Computed properties of Ir2GaB (Cmcm)

The starting structure is a calculated one from the Alexandria database (agm005794008).

How was it computed?
r2SCAN: meta-GGA DFT (VASP), gave the structure
RPA@r2SCAN: random-phase approximation (VASP), at the r2SCAN geometry
PET-OMat-S: machine-learned potential, relaxed for itself

Computing times, on virtual CPUs of a shared AMD EPYC server
Method | k-points | One run
r2SCAN (VASP) | 13×7×13 | not given
r2SCAN (GPAW) | 13×7×13 | 10 min on 8 CPUs
MS1 (VASP) | 13×7×13 | not given
rSCAN (VASP) | 13×7×13 | not given
RPA@r2SCAN (VASP) | n/a | not given
PET-OMat-S | n/a | under 1 s on 1 CPU
One run is the wall time to compute the 8-atom cell from scratch, at fixed geometry with those k-points, plus any analysis of its bands, orbitals and charges, which differs between methods. The RPA's time for a cell covers about twenty starts of its program, on the primitive cell and several k-meshes, which count as one run.

A machine-learned potential finds that this structure, once disturbed, distorts and gains at least 59 meV per atom. The RPA's numerical error is about 5 meV per atom in a crystal with a clear gap and 15 in one without, or at times three times that, so it doesn't resolve smaller differences. The density of states is a broadened average over interpolated bands, and can be 20% or more from the value at the Fermi level itself.

Where are the atoms?
The crystal is orthorhombic (Cmcm). Its primitive cell in fractional coordinates:
a, b, c = 2.868, 5.634, 6.322 Å; α, β, γ = 90°, 76.89°, 90°
B 0.7171 0.75 0.5657
B 0.2829 0.25 0.4343
Ga 0.497 0.75 0.0061
Ga 0.503 0.25 0.9939
Ir 0.1462 0.5007 0.7077
Ir 0.8538 0.4993 0.2923
Ir 0.8538 0.0007 0.2923
Ir 0.1462 0.9993 0.7077

What does the calculation predict?
Property | r2SCAN | RPA@r2SCAN | PET-OMat-S
Formation energy (eV/atom) | −0.330 | −0.302 | −0.275
Volume per atom (Å³) | 12.44 | n/a | 12.71
Density of states at E_F (states/eV per atom) | 0.27 | n/a | n/a

It has no band gap in r2SCAN, and the states at the Fermi level are mainly Ir d.

What is known of its stability?
At 0 K, PET-OMat-S finds it unstable against strain.